Trigonal TaNb7N4 from first principles

The starting structure is that of Nb2N (P-3m1), with 1/8 of the Nb replaced by Ta in one ordered arrangement.

The geometry is from r2SCAN (our DFT code, 500 eV cutoff) under symmetry constraints. Values from the hybrid HSE06 (our DFT code), the machine-learned potential MACE-MPA-0 and the hybrid HSE12s (our DFT code) follow a separate relaxation.

Computing times, on virtual CPUs of a shared AMD EPYC server
Method | k-points | One run
r2SCAN (our DFT code) | 12×12×2 | 95 s on 1 CPU
r2SCAN (VASP) | 12×12×2 | not given
r2SCAN+SOC (our DFT code) | 12×12×2 | 91 s on 2 CPUs
mBEEF (VASP) | 12×12×2 | not given
HSE06 (our DFT code) | 11×11×2 | 63 s on 6 CPUs
HSE12s (our DFT code) | 11×11×2 | 1.8 min on 6 CPUs
MACE-MPA-0 | n/a | under 1 s on 1 CPU
One run is the wall time to compute the 12-atom cell from scratch, at fixed geometry with those k-points, plus any analysis of its bands, orbitals and charges, which differs between methods.

HSE06 tends to make a metal's bands too wide and its moments too large, so a GGA is often nearer to measurement. HSE12s tends to make a metal's bands too wide and its moments too large, so a GGA is often nearer to measurement. HSE12s is a refit of the screened hybrid HSE06, with more exact exchange of half the range. The density of states is a broadened average over interpolated bands, and can be 20% or more from the value at the Fermi level itself.

The crystal is trigonal (P3m1). Its primitive cell in extended XYZ format, in Å:
12
Lattice="3.1222 0 0 -1.5611 2.7039 0 0 0 19.4039" pbc="T T T"
N 0 0 2.426
N 0 0 7.309
N 0 0 12.116
N 0 0 16.973
Nb 1.561 0.901 1.221
Nb 0 1.803 3.631
Nb 1.561 0.901 6.077
Nb 1.561 0.901 10.906
Nb 0 1.803 13.323
Nb 1.561 0.901 15.768
Nb 0 1.803 18.178
Ta 0 1.803 8.496

Method | Formation energy (eV/atom) | Volume per atom (Å³) | Bulk modulus (GPa) | Density of states within 0.4 eV of E_F (states/eV per atom)
r2SCAN | −0.924 | 13.65 | n/a | 0.43
HSE06 | −0.924 | 13.45 | n/a | 0.34
MACE-MPA-0 | −0.825 | 13.53 | 246 | n/a
HSE12s | n/a | 13.37 | n/a | 0.35

It has no band gap in r2SCAN, and the states at the Fermi level are mainly Nb d. It has none in HSE06 or HSE12s either.

At 0 K, MACE-MPA-0 finds no imaginary vibration in a supercell of 48 atoms.